Relaxed structures: NbMo3

In NbMo3, every Nb atom was replaced by Ti or Ta. Each began in the structure of NbMo3, and the atoms and the lattice relaxed within its symmetry.

NbMo3 (Fm-3m), relaxed in WC (GPAW):
{"group": "Fm-3m", "cell": {"a": 6.33}, "sites": [["Mo", "4b", 0, 0, 0.5], ["Mo", "8c", 0.25, 0.25, 0.25], ["Nb", "4a", 0, 0, 0]]}

NbMo3 (Fm-3m), relaxed in rMS-RPBEl (VASP):
{"group": "Fm-3m", "cell": {"a": 6.36}, "sites": [["Mo", "4b", 0, 0, 0.5], ["Mo", "8c", 0.25, 0.25, 0.25], ["Nb", "4a", 0, 0, 0]]}

NbMo3 (Fm-3m), relaxed in r2SCAN+SOC (our DFT code):
{"group": "Fm-3m", "cell": {"a": 6.368}, "sites": [["Mo", "4b", 0, 0, 0.5], ["Mo", "8c", 0.25, 0.25, 0.25], ["Nb", "4a", 0, 0, 0]]}

NbMo3 (Fm-3m), relaxed in rev-vdW-DF2 (CP2K):
{"group": "Fm-3m", "cell": {"a": 6.361}, "sites": [["Mo", "4b", 0, 0, 0.5], ["Mo", "8c", 0.25, 0.25, 0.25], ["Nb", "4a", 0, 0, 0]]}

TiMo3 (Fm-3m), relaxed in rev-vdW-DF2 (CP2K):
{"group": "Fm-3m", "cell": {"a": 6.285}, "sites": [["Mo", "4b", 0, 0, 0.5], ["Mo", "8c", 0.25, 0.25, 0.25], ["Ti", "4a", 0, 0, 0]]}

TaMo3 (Fm-3m), relaxed in WC (GPAW):
{"group": "Fm-3m", "cell": {"a": 6.335}, "sites": [["Mo", "4b", 0, 0, 0.5], ["Mo", "8c", 0.25, 0.25, 0.25], ["Ta", "4a", 0, 0, 0]]}

TaMo3 (Fm-3m), relaxed in rMS-RPBEl (VASP):
{"group": "Fm-3m", "cell": {"a": 6.357}, "sites": [["Mo", "4b", 0, 0, 0.5], ["Mo", "8c", 0.25, 0.25, 0.25], ["Ta", "4a", 0, 0, 0]]}

TaMo3 (Fm-3m), relaxed in r2SCAN+SOC (our DFT code):
{"group": "Fm-3m", "cell": {"a": 6.365}, "sites": [["Mo", "4b", 0, 0, 0.5], ["Mo", "8c", 0.25, 0.25, 0.25], ["Ta", "4a", 0, 0, 0]]}

TaMo3 (Fm-3m), relaxed in rev-vdW-DF2 (CP2K):
{"group": "Fm-3m", "cell": {"a": 6.362}, "sites": [["Mo", "4b", 0, 0, 0.5], ["Mo", "8c", 0.25, 0.25, 0.25], ["Ta", "4a", 0, 0, 0]]}
